Relaxed structures: Ca2Au3InGa4

One point defect at a time was put into Ca2Au3InGa4: Ca-on-Au antisite (5-fold site); Ca interstitial. The perfect cell has 30 atoms. Its lattice was held, and the atoms relaxed.

Ca2Au3InGa4 (P-4m2), relaxed in PBEsol:
{"group": "P-4m2", "cell": {"a": 4.223, "c": 11.404}, "sites": [["Au", "1a", 0, 0, 0], ["Au", "2g", 0, 0.5, 0.3657], ["Ca", "2g", 0, 0.5, 0.745], ["Ga", "1c", 0.5, 0.5, 0.5], ["Ga", "1d", 0, 0, 0.5], ["Ga", "2g", 0, 0.5, 0.1476], ["In", "1b", 0.5, 0.5, 0]]}

Ca2Au3InGa4 (P-4m2), relaxed in r2SCAN+D3(BJ)-ATM:
{"group": "P-4m2", "cell": {"a": 4.244, "c": 11.351}, "sites": [["Au", "1a", 0, 0, 0], ["Au", "2g", 0, 0.5, 0.3664], ["Ca", "2g", 0, 0.5, 0.7446], ["Ga", "1c", 0.5, 0.5, 0.5], ["Ga", "1d", 0, 0, 0.5], ["Ga", "2g", 0, 0.5, 0.1472], ["In", "1b", 0.5, 0.5, 0]]}

A neutral Ca-on-Au antisite (5-fold site) in Ca2Au3InGa4 (P-4m2), 30-atom cell, relaxed in r2SCAN:
30
Lattice="4.2616 4.2616 0 -4.2616 8.5231 0 0 0 11.4001" pbc="T T T"
In -2.131 6.392 0.009
Au 0 8.523 0
In 2.087 2.131 0.073
Au 0.021 4.255 0.078
Au 4.241 4.269 0.078
In 2.174 6.392 0.073
Ga -2.118 4.264 1.658
Ga 2.131 4.262 1.73
Ga -2.144 8.52 1.658
Ca -0.026 6.427 2.731
Ca 0.026 10.619 2.731
Ca 0 2.131 2.965
Au -1.97 8.358 4.109
Au 1.97 8.689 4.109
Au 2.131 4.262 4.212
Ga -0.119 4.581 5.429
Ga 1.821 6.516 5.43
Ga -1.821 10.53 5.43
Ga 0.119 12.465 5.429
Ga -2.131 6.392 5.886
Ga 0 8.523 5.867
Ca 0 2.131 6.929
Au 0.098 6.307 7.35
Au -0.098 10.739 7.35
Ca -2.027 8.431 8.633
Ca 2.027 8.615 8.633
Ca 2.131 4.262 8.822
Ga 0 2.131 9.767
Ga 0.03 6.358 9.816
Ga -0.03 10.688 9.816

A neutral Ca-on-Au antisite (5-fold site) in Ca2Au3InGa4 (P-4m2), 30-atom cell, relaxed in PBEsol:
30
Lattice="4.2231 4.2231 0 -4.2231 8.4461 0 0 0 11.4038" pbc="T T T"
In 2.081 2.106 0.075
Au 0.015 4.221 0.085
Au 4.208 4.225 0.085
In 2.142 6.34 0.075
Ga -2.11 4.234 1.662
Ga 2.112 4.223 1.727
Ga -2.113 8.435 1.662
Ca -0.003 6.345 2.711
Ca 0.003 10.547 2.711
Ca 0 2.112 2.959
Au -1.895 8.214 4.102
Au 1.895 8.678 4.102
Au 2.112 4.223 4.198
Ga -0.135 4.489 5.413
Ga 1.858 6.48 5.408
Ga -4.088 8.181 5.413
Ga -1.858 10.413 5.408
Ga 0 8.446 5.924
Ga -2.112 6.335 5.951
Ca 0 2.112 6.993
Au 0.145 6.21 7.336
Au -0.145 10.682 7.336
Ca -2.012 8.356 8.645
Ca 2.012 8.536 8.645
Ca 2.112 4.223 8.855
Ga 0 2.112 9.793
Ga 0.032 6.297 9.798
Ga -0.032 10.595 9.798
In -2.112 6.335 11.394
Au 0 8.446 11.389

A neutral Ca-on-Au antisite (5-fold site) in Ca2Au3InGa4 (P-4m2), 30-atom cell, relaxed in r2SCAN+D3(BJ)-ATM:
30
Lattice="4.2445 4.2445 0 -4.2445 8.4889 0 0 0 11.3513" pbc="T T T"
In -2.122 6.367 0.005
In 2.08 2.124 0.073
Au 0.02 4.238 0.078
Au 4.224 4.251 0.078
In 2.164 6.365 0.073
Ga -2.112 4.247 1.649
Ga -2.133 8.486 1.649
Ga 2.122 4.244 1.726
Ca -0.022 6.396 2.717
Ca 0.022 10.582 2.717
Ca 0 2.122 2.955
Au -1.95 8.312 4.088
Au 1.95 8.666 4.088
Au 2.122 4.244 4.199
Ga -0.124 4.55 5.405
Ga 1.827 6.496 5.407
Ga -1.827 10.482 5.407
Ga 0.124 12.428 5.405
Ga -2.122 6.367 5.871
Ga 0 8.489 5.853
Ca 0 2.122 6.912
Au 0.104 6.274 7.315
Au -0.104 10.704 7.315
Ca -2.023 8.401 8.594
Ca 2.023 8.577 8.594
Ca 2.122 4.244 8.778
Ga 0 2.122 9.727
Ga 0.031 6.333 9.771
Ga -0.031 10.644 9.771
Au 0 8.489 11.348

A neutral Ca interstitial in Ca2Au3InGa4 (P-4m2), 30-atom cell, relaxed in r2SCAN:
31
Lattice="4.2616 4.2616 0 -4.2616 8.5231 0 0 0 11.4001" pbc="T T T"
In 2.208 6.432 0.228
Au -0.912 10.714 0.535
Ca -3.523 9.053 0.675
Au -0.207 4.336 0.866
Ga -0.879 8.379 1.582
Ga 2.185 4.122 1.863
Ga 1.694 8.612 1.876
Ca 0.051 6.204 3.247
Ca -0.178 2.363 3.329
Ca -0.01 10.78 3.354
Au -2.182 8.633 3.725
Au 2.154 4.284 4.446
Au 2.016 8.689 4.357
Ga -2.088 6.652 5.636
Ga -4.01 8.604 5.598
Ga -2.143 10.484 5.634
Ga 2.059 6.558 5.712
Ga -0.191 8.529 5.681
Ga -0.127 4.316 5.761
Au 0.076 10.682 7.106
Au -0.002 2.152 7.165
Au -0.057 6.462 7.222
Ca 2.161 4.265 7.62
Ca -2.08 4.263 8.343
Ca -1.95 8.663 8.44
Ga -0.365 1.405 9.531
Ga 0.014 11.219 9.579
Ga 0.262 5.99 9.656
In 1.403 3.32 10.337
Au 0.234 8.429 10.604
In -2.008 6.353 11.292

A neutral Ca interstitial in Ca2Au3InGa4 (P-4m2), 30-atom cell, relaxed in PBEsol:
31
Lattice="4.2231 4.2231 0 -4.2231 8.4461 0 0 0 11.4038" pbc="T T T"
In 2.174 6.402 0.318
Au -0.899 10.641 0.54
Au -0.174 4.368 0.742
Ca -3.479 8.981 0.717
Ga -0.836 8.308 1.593
Ga 2.143 4.063 1.866
Ga 1.727 8.637 1.856
Ca 0.077 6.149 3.245
Ca -0.183 2.361 3.315
Ca -0.017 10.699 3.369
Au -2.154 8.559 3.726
Au 2 8.607 4.33
Au 2.126 4.256 4.44
Ga -2.053 6.588 5.63
Ga -3.986 8.552 5.608
Ga -2.135 10.393 5.641
Ga 2.062 6.511 5.741
Ga -0.175 8.448 5.68
Ga -0.137 4.269 5.775
Au 0.086 10.586 7.093
Au 0.009 2.136 7.269
Au -0.057 6.404 7.255
Ca 2.142 4.216 7.576
Ca -2.047 4.225 8.376
Ca -1.966 8.59 8.437
Ga -0.509 1.261 9.601
Ga -0.007 11.065 9.564
Ga 0.364 5.902 9.668
In 1.347 3.161 10.242
Au 0.21 8.36 10.603
In -1.985 6.344 11.241

A neutral Ca interstitial in Ca2Au3InGa4 (P-4m2), 30-atom cell, relaxed in r2SCAN+D3(BJ)-ATM:
31
Lattice="4.2445 4.2445 0 -4.2445 8.4889 0 0 0 11.3513" pbc="T T T"
In 2.201 6.413 0.269
Au -0.908 10.678 0.532
Ca -3.5 9.016 0.711
Au -0.191 4.366 0.789
Ga -0.853 8.347 1.573
Ga 2.163 4.095 1.853
Ga 1.712 8.611 1.859
Ca 0.063 6.181 3.229
Ca -0.184 2.37 3.3
Ca -0.011 10.74 3.348
Au -2.176 8.604 3.696
Au 2.011 8.659 4.334
Au 2.145 4.273 4.427
Ga -2.068 6.633 5.611
Ga -3.992 8.587 5.575
Ga -2.143 10.441 5.611
Ga -0.131 4.296 5.743
Ga 2.063 6.542 5.7
Ga -0.188 8.49 5.656
Au 0.082 10.639 7.064
Au 0.005 2.149 7.186
Au -0.055 6.436 7.212
Ca 2.155 4.246 7.566
Ca -2.065 4.245 8.32
Ca -1.954 8.641 8.405
Ga -0.426 1.328 9.527
Ga -0.001 11.186 9.528
Ga 0.301 5.931 9.632
In 1.373 3.227 10.242
Au 0.221 8.383 10.547
In -2.015 6.349 11.222
